Ti3VRh2Pt2 (Fmmm)

This crystal was built from V2RhPt (P4/mmm) by replacing 75% of the V by Ti in an ordered pattern.

We optimised the atoms and lattice with plane-wave r2SCAN, keeping the symmetry. For comparison we relaxed it with the hybrid HSE06, PBEsol and the machine-learned potential MACE-MPA-0.

Computing times, on virtual CPUs of a shared Intel Xeon server
Method | k-points | One run
r2SCAN | 9×9×9 | 3.4 min on 2 CPUs
PBEsol | 9×9×9 | 2.4 min on 1 CPU
r2SCAN+SOC | 9×9×9 | 6.5 min on 2 CPUs
HSE06 | 7×7×7 | 92 s on 6 CPUs
MACE-MPA-0 | n/a | under 1 s on 1 CPU
One run is the wall time to compute the 8-atom cell from scratch, at fixed geometry with those k-points, plus any analysis of its bands, orbitals and charges, which differs between methods.

The properties listed below are for a state without spin. A further run found that under PBEsol a magnetic state lies lower, so the missing moment comes from the set-up and isn't that functional's prediction. Bulk Ti3VRh2Pt2 was computed without spin, since parallel spins gain little or nothing in it. At its relaxed geometry under PBEsol, an antiparallel start keeps its moments and ends about 15 meV per magnetic atom lower, so the moment, gap and stability given are not the ground state's. HSE06 tends to make a metal's bands too wide and its moments too large, so a GGA is often nearer to measurement. The density of states is a broadened average over interpolated bands, and can be 20% or more from the value at the Fermi level itself.

{"space_group": "Fmmm (No. 69)", "abc_angstrom": [7.395, 7.959, 7.973], "angles": [90, 90, 90], "sites": [["Ti", "4b", 0, 0, 0.5], ["V", "4a", 0, 0, 0], ["Ti", "8c", 0, 0.25, 0.25], ["Rh", "8d", 0.25, 0, 0.25], ["Pt", "8e", 0.25, 0.25, 0]]}

Property | Method and value
Formation energy (eV/atom) | r2SCAN gives −0.778, HSE06 gives −0.843, PBEsol gives −0.739, MACE-MPA-0 gives −0.735
Volume per atom (Å³) | r2SCAN gives 14.66, HSE06 gives 14.57, PBEsol gives 14.38, MACE-MPA-0 gives 14.99
Bulk modulus (GPa) | PBEsol gives 225, MACE-MPA-0 gives 193
Density of states within 0.4 eV of E_F (states/eV per atom) | r2SCAN gives 1.05, HSE06 gives 0.68, PBEsol gives 1.08
Shear modulus (GPa) | PBEsol gives 88, MACE-MPA-0 gives 69
Debye temperature from elasticity (K) | PBEsol gives 382, MACE-MPA-0 gives 341

It has no band gap in r2SCAN, and the states at the Fermi level are mainly Ti d and V d. It has none in HSE06 either.

At 0 K, r2SCAN finds no imaginary vibration at the zone centre, though HSE06 finds it unstable, with imaginary vibration at the zone centre (down to 74i cm⁻¹). Its r2SCAN energy of mixing from V2RhPt and Ti2RhPt in the P4/mmm structure is +20 meV/atom, with no moment.